Relaxed structures: C10H24Cu2N4O8

Hydrostatic pressure was applied to C10H24Cu2N4O8. The atoms and the lattice relaxed at each pressure.

C10H24Cu2N4O8 (P-1), spin-polarized, not the ground state, relaxed in r2SCAN+D3(BJ) (doubtful: two programs disagree under rVV10):
{"group": "P-1", "cell": {"a": 6.085, "b": 8.18, "c": 8.237, "alpha": 103.43, "beta": 91.82, "gamma": 91.42}, "sites": [["C", "2i", 0.0135, 0.8296, 0.6495], ["C", "2i", 0.241, 0.3654, 0.2773], ["C", "2i", 0.3622, 0.1716, 0.4444], ["C", "2i", 0.4418, 0.6872, 0.9191], ["C", "2i", 0.4724, 0.4161, 0.242], ["Cu", "2i", 0.3012, 0.0187, 0.0988], ["H", "2i", 0.0366, 0.9524, 0.622], ["H", "2i", 0.0485, 0.7339, 0.5372], ["H", "2i", 0.126, 0.8212, 0.7521], ["H", "2i", 0.1286, 0.3725, 0.1734], ["H", "2i", 0.1845, 0.4535, 0.3888], ["H", "2i", 0.2773, 0.6379, 0.9359], ["H", "2i", 0.3265, 0.0486, 0.4679], ["H", "2i", 0.3331, 0.2685, 0.5569], ["H", "2i", 0.4133, 0.5866, 0.6537], ["H", "2i", 0.4513, 0.3261, 0.9755], ["H", "2i", 0.4669, 0.8214, 0.588], ["H", "2i", 0.4679, 0.5468, 0.2325], ["N", "2i", 0.0495, 0.7708, 0.1802], ["N", "2i", 0.2155, 0.1927, 0.3049], ["O", "2i", 0.0291, 0.8727, 0.0812], ["O", "2i", 0.0984, 0.3338, 0.82], ["O", "2i", 0.2197, 0.7857, 0.2705], ["O", "2i", 0.4282, 0.8594, 0.9148]]}

C10H24Cu2N4O8 (P-1), spin-polarized, not the ground state, relaxed in rVV10 (doubtful: two programs disagree under rVV10):
{"group": "P-1", "cell": {"a": 6.152, "b": 8.211, "c": 8.243, "alpha": 103.63, "beta": 92.1, "gamma": 91.62}, "sites": [["C", "2i", 0.0156, 0.8296, 0.6478], ["C", "2i", 0.2411, 0.3681, 0.2828], ["C", "2i", 0.3584, 0.1723, 0.452], ["C", "2i", 0.445, 0.6851, 0.917], ["C", "2i", 0.4711, 0.4184, 0.2455], ["Cu", "2i", 0.3006, 0.0177, 0.1007], ["H", "2i", 0.0386, 0.9527, 0.62], ["H", "2i", 0.0533, 0.7332, 0.5356], ["H", "2i", 0.1261, 0.8229, 0.7528], ["H", "2i", 0.1269, 0.3758, 0.1795], ["H", "2i", 0.188, 0.4569, 0.3959], ["H", "2i", 0.2824, 0.6342, 0.9352], ["H", "2i", 0.3235, 0.2656, 0.5671], ["H", "2i", 0.3268, 0.0462, 0.4702], ["H", "2i", 0.413, 0.5836, 0.6502], ["H", "2i", 0.446, 0.3245, 0.9767], ["H", "2i", 0.4665, 0.5496, 0.236], ["H", "2i", 0.4706, 0.8145, 0.5761], ["N", "2i", 0.0456, 0.7627, 0.1803], ["N", "2i", 0.2141, 0.1944, 0.3102], ["O", "2i", 0.0276, 0.8677, 0.0813], ["O", "2i", 0.1048, 0.3434, 0.8238], ["O", "2i", 0.2149, 0.7761, 0.2742], ["O", "2i", 0.4259, 0.8581, 0.9106]]}

C10H24Cu2N4O8 (P-1), at 2 GPa, spin-polarized, not the ground state, relaxed in r2SCAN+D3(BJ) (doubtful: two programs disagree under rVV10):
{"group": "P-1", "cell": {"a": 5.909, "b": 7.944, "c": 8.006, "alpha": 103.32, "beta": 91.14, "gamma": 92.31}, "sites": [["C", "2i", 0.0224, 0.6409, 0.8253], ["C", "2i", 0.2368, 0.2839, 0.3733], ["C", "2i", 0.3642, 0.4559, 0.1746], ["C", "2i", 0.4403, 0.9193, 0.6813], ["C", "2i", 0.474, 0.2474, 0.4243], ["Cu", "2i", 0.2964, 0.1003, 0.0212], ["H", "2i", 0.0453, 0.6121, 0.9506], ["H", "2i", 0.0573, 0.5249, 0.7275], ["H", "2i", 0.1199, 0.1766, 0.3814], ["H", "2i", 0.1394, 0.7473, 0.8172], ["H", "2i", 0.1791, 0.3995, 0.4627], ["H", "2i", 0.2718, 0.9374, 0.6311], ["H", "2i", 0.3301, 0.4781, 0.0481], ["H", "2i", 0.3326, 0.5731, 0.2714], ["H", "2i", 0.4071, 0.6447, 0.5789], ["H", "2i", 0.4477, 0.9719, 0.3318], ["H", "2i", 0.4603, 0.5765, 0.816], ["H", "2i", 0.4686, 0.2373, 0.5574], ["N", "2i", 0.0462, 0.1821, 0.7673], ["N", "2i", 0.2119, 0.3119, 0.1971], ["O", "2i", 0.0151, 0.0815, 0.872], ["O", "2i", 0.0994, 0.817, 0.3437], ["O", "2i", 0.2247, 0.2733, 0.786], ["O", "2i", 0.4255, 0.9135, 0.8564]]}

C10H24Cu2N4O8 (P-1), at 2 GPa, spin-polarized, not the ground state, relaxed in rVV10 (doubtful):
{"group": "P-1", "cell": {"a": 5.999, "b": 7.894, "c": 8.134, "alpha": 103.47, "beta": 91.31, "gamma": 93.4}, "sites": [["C", "2i", 0.0321, 0.6485, 0.8285], ["C", "2i", 0.2369, 0.2918, 0.3713], ["C", "2i", 0.3486, 0.4674, 0.1699], ["C", "2i", 0.4504, 0.9183, 0.6773], ["C", "2i", 0.4736, 0.2571, 0.4187], ["Cu", "2i", 0.288, 0.1054, 0.0177], ["H", "2i", 0.0578, 0.6216, 0.9533], ["H", "2i", 0.0737, 0.533, 0.732], ["H", "2i", 0.1202, 0.1834, 0.3832], ["H", "2i", 0.1417, 0.7616, 0.821], ["H", "2i", 0.1845, 0.4104, 0.4594], ["H", "2i", 0.2794, 0.9301, 0.6315], ["H", "2i", 0.3079, 0.5879, 0.2597], ["H", "2i", 0.318, 0.4806, 0.0407], ["H", "2i", 0.4063, 0.6367, 0.5944], ["H", "2i", 0.4403, 0.975, 0.3486], ["H", "2i", 0.4753, 0.5545, 0.8132], ["H", "2i", 0.4753, 0.2566, 0.5534], ["N", "2i", 0.0517, 0.1814, 0.7524], ["N", "2i", 0.205, 0.3165, 0.1958], ["O", "2i", 0.0237, 0.0787, 0.8588], ["O", "2i", 0.0969, 0.8239, 0.3586], ["O", "2i", 0.2277, 0.2798, 0.7699], ["O", "2i", 0.4491, 0.9317, 0.856]]}

C10H24Cu2N4O8 (P-1), at 4 GPa, spin-polarized, not the ground state, relaxed in r2SCAN+D3(BJ) (doubtful: two programs disagree under rVV10):
{"group": "P-1", "cell": {"a": 5.805, "b": 7.759, "c": 7.92, "alpha": 103.25, "beta": 91.04, "gamma": 92.5}, "sites": [["C", "2i", 0.0284, 0.6362, 0.8241], ["C", "2i", 0.2334, 0.2875, 0.3764], ["C", "2i", 0.3645, 0.4629, 0.1755], ["C", "2i", 0.4397, 0.9197, 0.6783], ["C", "2i", 0.4742, 0.2507, 0.4281], ["Cu", "2i", 0.2938, 0.1015, 0.0223], ["H", "2i", 0.0513, 0.6064, 0.9504], ["H", "2i", 0.0639, 0.5181, 0.7251], ["H", "2i", 0.1144, 0.1775, 0.3844], ["H", "2i", 0.1476, 0.7453, 0.8164], ["H", "2i", 0.1739, 0.4054, 0.4664], ["H", "2i", 0.2688, 0.9386, 0.6275], ["H", "2i", 0.3308, 0.5832, 0.2716], ["H", "2i", 0.3317, 0.4841, 0.047], ["H", "2i", 0.4044, 0.6389, 0.5753], ["H", "2i", 0.4453, 0.9693, 0.3345], ["H", "2i", 0.4572, 0.5693, 0.8129], ["H", "2i", 0.4678, 0.2402, 0.5623], ["N", "2i", 0.0452, 0.1823, 0.765], ["N", "2i", 0.2092, 0.3161, 0.1988], ["O", "2i", 0.0065, 0.0813, 0.8715], ["O", "2i", 0.0978, 0.8165, 0.3504], ["O", "2i", 0.2288, 0.2737, 0.7864], ["O", "2i", 0.4243, 0.9131, 0.8548]]}

C10H24Cu2N4O8 (P-1), at 4 GPa, spin-polarized, not the ground state, relaxed in rVV10 (doubtful):
{"group": "P-1", "cell": {"a": 5.891, "b": 7.717, "c": 8.052, "alpha": 103.44, "beta": 91.21, "gamma": 93.56}, "sites": [["C", "2i", 0.038, 0.6434, 0.8276], ["C", "2i", 0.2333, 0.2951, 0.374], ["C", "2i", 0.3504, 0.4728, 0.1698], ["C", "2i", 0.4486, 0.918, 0.6749], ["C", "2i", 0.474, 0.2607, 0.422], ["Cu", "2i", 0.2846, 0.106, 0.0188], ["H", "2i", 0.0628, 0.6151, 0.9533], ["H", "2i", 0.0801, 0.526, 0.7297], ["H", "2i", 0.1149, 0.1839, 0.3859], ["H", "2i", 0.1507, 0.7591, 0.8213], ["H", "2i", 0.1787, 0.416, 0.4627], ["H", "2i", 0.2745, 0.9294, 0.629], ["H", "2i", 0.31, 0.597, 0.259], ["H", "2i", 0.3208, 0.4848, 0.039], ["H", "2i", 0.404, 0.6304, 0.5913], ["H", "2i", 0.4407, 0.9725, 0.3512], ["H", "2i", 0.4712, 0.5507, 0.8121], ["H", "2i", 0.4753, 0.2599, 0.5577], ["N", "2i", 0.0499, 0.1806, 0.7505], ["N", "2i", 0.2021, 0.3202, 0.1972], ["O", "2i", 0.0147, 0.078, 0.8592], ["O", "2i", 0.0978, 0.8232, 0.3633], ["O", "2i", 0.2323, 0.2778, 0.7692], ["O", "2i", 0.4479, 0.9311, 0.8549]]}

C10H24Cu2N4O8 (P-1), at 8 GPa, spin-polarized, not the ground state, relaxed in r2SCAN+D3(BJ) (doubtful: two programs disagree under rVV10):
{"group": "P-1", "cell": {"a": 5.601, "b": 7.55, "c": 7.864, "alpha": 103.8, "beta": 90.92, "gamma": 92.56}, "sites": [["C", "2i", 0.0408, 0.6283, 0.8246], ["C", "2i", 0.2222, 0.2928, 0.3778], ["C", "2i", 0.3656, 0.4736, 0.1802], ["C", "2i", 0.4443, 0.9228, 0.6742], ["C", "2i", 0.4683, 0.2534, 0.4326], ["Cu", "2i", 0.2915, 0.1062, 0.0233], ["H", "2i", 0.0615, 0.5966, 0.9509], ["H", "2i", 0.0788, 0.508, 0.7233], ["H", "2i", 0.0974, 0.1799, 0.3822], ["H", "2i", 0.1588, 0.4138, 0.4687], ["H", "2i", 0.1643, 0.7412, 0.8202], ["H", "2i", 0.2696, 0.9436, 0.6211], ["H", "2i", 0.3265, 0.5976, 0.2755], ["H", "2i", 0.3381, 0.494, 0.0502], ["H", "2i", 0.4031, 0.6345, 0.5687], ["H", "2i", 0.4336, 0.9643, 0.3365], ["H", "2i", 0.451, 0.5586, 0.8033], ["H", "2i", 0.4565, 0.2429, 0.5671], ["N", "2i", 0.0465, 0.182, 0.7643], ["N", "2i", 0.2036, 0.3232, 0.2003], ["O", "2i", 0.0093, 0.9171, 0.1287], ["O", "2i", 0.0881, 0.8167, 0.3593], ["O", "2i", 0.2395, 0.2728, 0.794], ["O", "2i", 0.4236, 0.9158, 0.8509]]}

C10H24Cu2N4O8 (P-1), at 8 GPa, spin-polarized, not the ground state, relaxed in rVV10 (doubtful):
{"group": "P-1", "cell": {"a": 5.798, "b": 7.395, "c": 7.931, "alpha": 102.77, "beta": 91.2, "gamma": 93.92}, "sites": [["C", "2i", 0.0431, 0.639, 0.8249], ["C", "2i", 0.2334, 0.298, 0.3772], ["C", "2i", 0.3512, 0.4817, 0.1673], ["C", "2i", 0.4439, 0.9187, 0.6722], ["C", "2i", 0.4788, 0.2662, 0.4242], ["Cu", "2i", 0.2818, 0.1074, 0.0198], ["H", "2i", 0.0694, 0.6063, 0.951], ["H", "2i", 0.0861, 0.5204, 0.7238], ["H", "2i", 0.1161, 0.18, 0.3897], ["H", "2i", 0.1565, 0.761, 0.8206], ["H", "2i", 0.1749, 0.4215, 0.4663], ["H", "2i", 0.2666, 0.9294, 0.6268], ["H", "2i", 0.3129, 0.6122, 0.2547], ["H", "2i", 0.321, 0.4922, 0.0342], ["H", "2i", 0.3994, 0.6203, 0.5933], ["H", "2i", 0.4446, 0.9669, 0.3559], ["H", "2i", 0.4686, 0.5439, 0.8142], ["H", "2i", 0.4838, 0.2667, 0.5617], ["N", "2i", 0.0484, 0.1807, 0.7468], ["N", "2i", 0.2, 0.3248, 0.1989], ["O", "2i", 0.0047, 0.0795, 0.8611], ["O", "2i", 0.0989, 0.8219, 0.3702], ["O", "2i", 0.2382, 0.2761, 0.7638], ["O", "2i", 0.4466, 0.9317, 0.854]]}
